Relaxed structures: Sc3AgAl3Ge2

One point defect at a time was put into Sc3AgAl3Ge2: Al vacancy; Sc-on-Al antisite; Al-on-Sc antisite. The perfect cell has 27 atoms. Its lattice was held, and the atoms relaxed.

Sc3AgAl3Ge2 (P31m), relaxed in r2SCAN (our DFT code):
{"group": "P31m", "cell": {"a": 6.757, "c": 4.086}, "sites": [["Ag", "1a", 0, 0, 0.0003], ["Al", "3c", 0, 0.2446, 0.5005], ["Ge", "2b", "1/3", "2/3", 0.4995], ["Sc", "3c", 0, 0.5828, 0.9998]]}

Sc3AgAl3Ge2 (P31m), relaxed in PBEsol (our DFT code):
{"group": "P31m", "cell": {"a": 6.724, "c": 4.053}, "sites": [["Ag", "1a", 0, 0, 0.9997], ["Al", "3c", 0, 0.7546, 0.4996], ["Ge", "2b", "1/3", "2/3", 0.5004], ["Sc", "3c", 0, 0.4178, 0.0002]]}

Sc3AgAl3Ge2 (P31m), relaxed in SOGGA (VASP):
{"group": "P31m", "cell": {"a": 6.709, "c": 4.048}, "sites": [["Ag", "1a", 0, 0, 0.0002], ["Al", "3c", 0, 0.2452, 0.5003], ["Ge", "2b", "1/3", "2/3", 0.4996], ["Sc", "3c", 0, 0.5817, 0.9999]]}

Sc3AgAl3Ge2 (P31m), relaxed in r2SCAN+SOC (our DFT code):
{"group": "P31m", "cell": {"a": 6.757, "c": 4.084}, "sites": [["Ag", "1a", 0, 0, 0.0003], ["Al", "3c", 0, 0.2446, 0.5004], ["Ge", "2b", "1/3", "2/3", 0.4995], ["Sc", "3c", 0, 0.5828, 0.9998]]}

A neutral Al vacancy in Sc3AgAl3Ge2 (P31m), 27-atom cell, relaxed in r2SCAN (our DFT code):
26
Lattice="-6.7574 0 -4.0857 3.3787 5.852 -4.0857 3.3787 -5.852 -4.0857" pbc="T T T"
Al -1.636 0 -10.264
Al 0.845 -1.439 -10.229
Al 0.845 1.439 -10.229
Sc 2.918 0 -8.267
Sc -1.423 -2.436 -8.174
Ag 0.026 0 -8.174
Sc -1.423 2.436 -8.174
Ge 0.05 -3.917 -6.126
Ge 3.346 -1.956 -6.136
Ge -3.423 -1.925 -6.118
Al 0.807 -1.446 -6.127
Al -1.661 0 -6.09
Al 0.807 1.446 -6.127
Ge -3.423 1.925 -6.118
Ge 3.346 1.956 -6.136
Ge 0.05 3.917 -6.126
Sc -1.433 -2.468 -4.126
Ag -6.736 0 -4.109
Ag -0.013 0 -4.062
Sc 2.819 0 -4.104
Sc -1.433 2.468 -4.126
Sc 1.956 -3.376 -4.041
Sc -3.843 0 -3.971
Sc 1.956 3.376 -4.041
Al 0.788 -1.412 -2.031
Al 0.788 1.412 -2.031

A neutral Al vacancy in Sc3AgAl3Ge2 (P31m), 27-atom cell, relaxed in PBEsol (our DFT code):
26
Lattice="-6.724 0 -4.0532 3.362 5.8232 -4.0532 3.362 -5.8232 -4.0532" pbc="T T T"
Al -1.633 0 -10.161
Sc 2.914 0 -8.184
Sc -1.416 -2.431 -8.102
Ag 0.038 0 -8.111
Sc -1.416 2.431 -8.102
Al -2.505 -4.388 -6.097
Ge 0.083 -3.927 -6.084
Ge -3.411 -1.92 -6.071
Ge 3.332 -1.941 -6.081
Al 0.8 -1.447 -6.075
Al -1.661 0 -6.059
Al 0.8 1.447 -6.075
Ge -3.411 1.92 -6.071
Ge 3.332 1.941 -6.081
Ge 0.083 3.927 -6.084
Al -2.505 4.388 -6.097
Sc -1.418 -2.466 -4.1
Sc 2.789 0 -4.064
Sc -1.418 2.466 -4.1
Sc 1.943 -3.355 -4.011
Sc -3.827 0 -3.965
Ag -0.036 0 -4.033
Sc 1.943 3.355 -4.011
Al 0.76 -1.408 -2.015
Al 0.76 1.408 -2.015
Ag 0.003 0 -0.012

A neutral Al vacancy in Sc3AgAl3Ge2 (P31m), 27-atom cell, relaxed in SOGGA (VASP):
26
Lattice="-6.7092 0 -4.0478 3.3546 5.8104 -4.0478 3.3546 -5.8104 -4.0478" pbc="T T T"
Al -1.629 0 -10.138
Sc 2.91 0 -8.167
Sc -1.41 -2.427 -8.089
Ag 0.046 0 -8.101
Sc -1.41 2.427 -8.089
Al -2.496 -4.382 -6.095
Ge 0.096 -3.928 -6.079
Ge -3.401 -1.918 -6.065
Ge 3.326 -1.935 -6.07
Al 0.796 -1.442 -6.063
Al -1.657 0 -6.059
Al 0.796 1.442 -6.063
Ge -3.401 1.918 -6.065
Ge 3.326 1.935 -6.07
Ge 0.096 3.928 -6.079
Al -2.496 4.382 -6.095
Sc -1.413 -2.47 -4.099
Sc 2.775 0 -4.055
Sc -1.413 2.47 -4.099
Sc 1.936 -3.345 -4.004
Sc -3.823 0 -3.971
Ag -0.054 0 -4.021
Sc 1.936 3.345 -4.004
Al 0.757 -1.405 -2.011
Al 0.757 1.405 -2.011
Ag -0.013 0 -0.015

A neutral Al vacancy in Sc3AgAl3Ge2 (P31m), 27-atom cell, relaxed in r2SCAN+SOC (our DFT code):
26
Lattice="-6.7572 0 -4.0841 3.3786 5.8519 -4.0841 3.3786 -5.8519 -4.0841" pbc="T T T"
Al -1.635 0 -10.26
Al 0.844 -1.44 -10.225
Al 0.844 1.44 -10.225
Sc 2.918 0 -8.264
Sc -1.422 -2.436 -8.172
Ag 0.026 0 -8.17
Sc -1.422 2.436 -8.172
Ge 0.05 -3.917 -6.124
Ge 3.345 -1.956 -6.134
Ge -3.423 -1.925 -6.116
Al 0.807 -1.446 -6.125
Al -1.66 0 -6.088
Al 0.807 1.446 -6.125
Ge -3.423 1.925 -6.116
Ge 3.345 1.956 -6.134
Ge 0.05 3.917 -6.124
Sc -1.433 -2.467 -4.124
Ag -6.735 0 -4.106
Ag -0.012 0 -4.06
Sc 2.819 0 -4.102
Sc -1.433 2.467 -4.124
Sc 1.956 -3.377 -4.039
Sc -3.842 0 -3.969
Sc 1.956 3.377 -4.039
Al 0.788 -1.411 -2.03
Al 0.788 1.411 -2.03

A neutral Sc-on-Al antisite in Sc3AgAl3Ge2 (P31m), 27-atom cell, relaxed in r2SCAN (our DFT code):
27
Lattice="-6.7574 0 -4.0857 3.3787 5.852 -4.0857 3.3787 -5.852 -4.0857" pbc="T T T"
Al 0.806 -1.459 -10.181
Al 0.806 1.459 -10.181
Sc -1.437 -2.431 -8.153
Ag -0.108 0 -8.175
Sc 2.752 0 -8.184
Sc -1.437 2.431 -8.153
Ge 3.396 -1.933 -6.158
Al 0.837 -1.424 -6.169
Al 5.096 0 -6.236
Al 0.837 1.424 -6.169
Ge 3.396 1.933 -6.158
Ge -0.018 -3.895 -6.128
Ge -3.416 -1.92 -6.104
Ge -3.416 1.92 -6.104
Ge -0.018 3.895 -6.128
Al -1.66 0 -6.008
Sc 2.006 -3.353 -4.093
Sc -1.403 -2.458 -4.095
Ag 0.17 0 -4.125
Sc 2.922 0 -4.118
Sc -1.403 2.458 -4.095
Sc 2.006 3.353 -4.093
Ag -6.663 0 -4.037
Sc -3.97 0 -4.045
Al 0.781 -1.487 -2.04
Sc -1.642 0 -2.044
Al 0.781 1.487 -2.04

A neutral Sc-on-Al antisite in Sc3AgAl3Ge2 (P31m), 27-atom cell, relaxed in PBEsol (our DFT code):
27
Lattice="-6.724 0 -4.0532 3.362 5.8232 -4.0532 3.362 -5.8232 -4.0532" pbc="T T T"
Al 0.805 -1.457 -10.095
Al 0.805 1.457 -10.095
Sc -1.436 -2.426 -8.088
Ag -0.111 0 -8.111
Sc 2.741 0 -8.123
Sc -1.436 2.426 -8.088
Al 5.066 0 -6.191
Ge -0.015 -3.878 -6.077
Ge -3.399 -1.912 -6.055
Ge 3.378 -1.926 -6.113
Al 0.835 -1.424 -6.123
Al 0.835 1.424 -6.123
Ge -3.399 1.912 -6.055
Ge 3.378 1.926 -6.113
Ge -0.015 3.878 -6.077
Al -1.657 0 -5.964
Sc 1.992 -3.333 -4.062
Sc -1.401 -2.444 -4.06
Ag 0.163 0 -4.095
Sc 2.909 0 -4.084
Sc -1.401 2.444 -4.06
Sc 1.992 3.333 -4.062
Ag -6.62 0 -4.002
Sc -3.937 0 -4.011
Al 0.78 -1.473 -2.024
Sc -1.636 0 -2.019
Al 0.78 1.473 -2.024

A neutral Sc-on-Al antisite in Sc3AgAl3Ge2 (P31m), 27-atom cell, relaxed in SOGGA (VASP):
27
Lattice="-6.7092 0 -4.0478 3.3546 5.8104 -4.0478 3.3546 -5.8104 -4.0478" pbc="T T T"
Al 0.802 -1.451 -10.083
Al 0.802 1.451 -10.083
Sc -1.435 -2.421 -8.077
Ag -0.108 0 -8.099
Sc 2.742 0 -8.112
Sc -1.435 2.421 -8.077
Al 5.055 0 -6.177
Ge -0.016 -3.868 -6.07
Ge 3.371 -1.924 -6.104
Al 0.833 -1.421 -6.115
Al 0.833 1.421 -6.115
Ge 3.371 1.924 -6.104
Ge -0.016 3.868 -6.07
Ge -3.389 -1.908 -6.046
Al -1.65 0 -5.955
Ge -3.389 1.908 -6.046
Sc 1.984 -3.324 -4.056
Sc -1.399 -2.439 -4.056
Ag 0.165 0 -4.089
Sc 2.905 0 -4.076
Sc -1.399 2.439 -4.056
Sc 1.984 3.324 -4.056
Ag -6.616 0 -3.999
Sc -3.933 0 -4.007
Al 0.785 -1.465 -2.02
Sc -1.633 0 -2.024
Al 0.785 1.465 -2.02

A neutral Sc-on-Al antisite in Sc3AgAl3Ge2 (P31m), 27-atom cell, relaxed in r2SCAN+SOC (our DFT code):
27
Lattice="-6.7572 0 -4.0841 3.3786 5.8519 -4.0841 3.3786 -5.8519 -4.0841" pbc="T T T"
Al 0.805 -1.459 -10.177
Al 0.805 1.459 -10.177
Ag -0.107 0 -8.171
Sc 2.752 0 -8.181
Sc -1.437 -2.431 -8.149
Sc -1.437 2.431 -8.149
Ge 3.397 -1.933 -6.156
Al 0.838 -1.424 -6.166
Al 5.096 0 -6.231
Al 0.838 1.424 -6.166
Ge 3.397 1.933 -6.156
Ge -0.018 -3.896 -6.127
Ge -3.416 -1.92 -6.101
Ge -3.416 1.92 -6.101
Ge -0.018 3.896 -6.127
Al -1.66 0 -6.004
Sc 2.006 -3.353 -4.093
Sc -1.402 -2.458 -4.094
Ag 0.172 0 -4.124
Sc 2.922 0 -4.116
Sc -1.402 2.458 -4.094
Sc 2.006 3.353 -4.093
Ag -6.666 0 -4.036
Sc -3.974 0 -4.045
Al 0.78 -1.487 -2.039
Sc -1.642 0 -2.046
Al 0.78 1.487 -2.039

A neutral Al-on-Sc antisite in Sc3AgAl3Ge2 (P31m), 27-atom cell, relaxed in r2SCAN (our DFT code):
27
Lattice="-6.7574 0 -4.0857 3.3787 5.852 -4.0857 3.3787 -5.852 -4.0857" pbc="T T T"
Al 0.766 -1.486 -10.157
Al 0.766 1.486 -10.157
Sc -1.423 -2.572 -8.175
Ag -0.118 0 -8.181
Sc -1.423 2.572 -8.175
Sc 2.733 0 -8.091
Al 5.16 0 -6.263
Ge 3.351 -1.958 -6.17
Ge -3.409 -1.925 -6.173
Ge -3.409 1.925 -6.173
Ge 3.351 1.958 -6.17
Al 0.8 -1.441 -6.137
Al -1.691 0 -6.112
Al 0.8 1.441 -6.137
Ge -0.035 -3.908 -6.045
Ge -0.035 3.908 -6.045
Sc 2.886 0 -4.185
Sc 1.993 -3.479 -4.107
Sc -1.507 -2.349 -4.059
Ag -6.338 0 -4.098
Ag 0.051 0 -4.098
Sc -1.507 2.349 -4.059
Sc 1.993 3.479 -4.107
Al -3.725 0 -3.977
Al 0.785 -1.475 -2.113
Al 0.785 1.475 -2.113
Al -1.598 0 -1.937

A neutral Al-on-Sc antisite in Sc3AgAl3Ge2 (P31m), 27-atom cell, relaxed in PBEsol (our DFT code):
27
Lattice="-6.724 0 -4.0532 3.362 5.8232 -4.0532 3.362 -5.8232 -4.0532" pbc="T T T"
Al 0.768 -1.479 -10.072
Al 0.768 1.479 -10.072
Sc -1.415 -2.559 -8.108
Ag -0.116 0 -8.116
Sc -1.415 2.559 -8.108
Sc 2.721 0 -8.026
Al 5.124 0 -6.215
Ge -3.388 -1.916 -6.125
Ge 3.339 -1.947 -6.121
Al 0.801 -1.439 -6.087
Al -1.68 0 -6.066
Al 0.801 1.439 -6.087
Ge -3.388 1.916 -6.125
Ge 3.339 1.947 -6.121
Ge -0.03 -3.892 -5.994
Ge -0.03 3.892 -5.994
Sc 1.983 -3.45 -4.073
Ag -6.339 0 -4.063
Ag 0.039 0 -4.065
Sc 2.872 0 -4.147
Sc 1.983 3.45 -4.073
Sc -1.499 -2.345 -4.028
Al -3.731 0 -3.971
Sc -1.499 2.345 -4.028
Al 0.792 -1.467 -2.097
Al 0.792 1.467 -2.097
Al -1.594 0 -1.917

A neutral Al-on-Sc antisite in Sc3AgAl3Ge2 (P31m), 27-atom cell, relaxed in SOGGA (VASP):
27
Lattice="-6.7092 0 -4.0478 3.3546 5.8104 -4.0478 3.3546 -5.8104 -4.0478" pbc="T T T"
Al 0.768 -1.471 -10.057
Al 0.768 1.471 -10.057
Sc -1.414 -2.555 -8.096
Ag -0.118 0 -8.104
Sc -1.414 2.555 -8.096
Sc 2.717 0 -8.016
Al 5.11 0 -6.205
Ge -3.38 -1.91 -6.113
Ge 3.334 -1.944 -6.112
Al 0.799 -1.436 -6.08
Al -1.673 0 -6.057
Al 0.799 1.436 -6.08
Ge -3.38 1.91 -6.113
Ge 3.334 1.944 -6.112
Ge -0.029 -3.888 -5.989
Ge -0.029 3.888 -5.989
Sc 1.978 -3.436 -4.067
Ag -6.335 0 -4.056
Ag 0.037 0 -4.06
Sc 2.867 0 -4.141
Sc 1.978 3.436 -4.067
Sc -1.493 -2.345 -4.024
Al -3.726 0 -3.972
Sc -1.493 2.345 -4.024
Al 0.793 -1.458 -2.094
Al 0.793 1.458 -2.094
Al -1.591 0 -1.916

A neutral Al-on-Sc antisite in Sc3AgAl3Ge2 (P31m), 27-atom cell, relaxed in r2SCAN+SOC (our DFT code):
27
Lattice="-6.7572 0 -4.0841 3.3786 5.8519 -4.0841 3.3786 -5.8519 -4.0841" pbc="T T T"
Al 0.765 -1.487 -10.154
Al 0.765 1.487 -10.154
Sc -1.422 -2.57 -8.172
Ag -0.117 0 -8.178
Sc -1.422 2.57 -8.172
Sc 2.732 0 -8.087
Al 5.161 0 -6.262
Ge 3.351 -1.957 -6.167
Ge -3.409 -1.925 -6.17
Ge -3.409 1.925 -6.17
Ge 3.351 1.957 -6.167
Al 0.799 -1.442 -6.134
Al -1.69 0 -6.109
Al 0.799 1.442 -6.134
Ge -0.035 -3.909 -6.043
Ge -0.035 3.909 -6.043
Sc 2.886 0 -4.183
Sc 1.994 -3.479 -4.105
Sc -1.507 -2.349 -4.057
Ag -6.337 0 -4.098
Ag 0.051 0 -4.096
Sc -1.507 2.349 -4.057
Sc 1.994 3.479 -4.105
Al -3.726 0 -3.974
Al 0.785 -1.475 -2.112
Al 0.785 1.475 -2.112
Al -1.597 0 -1.936
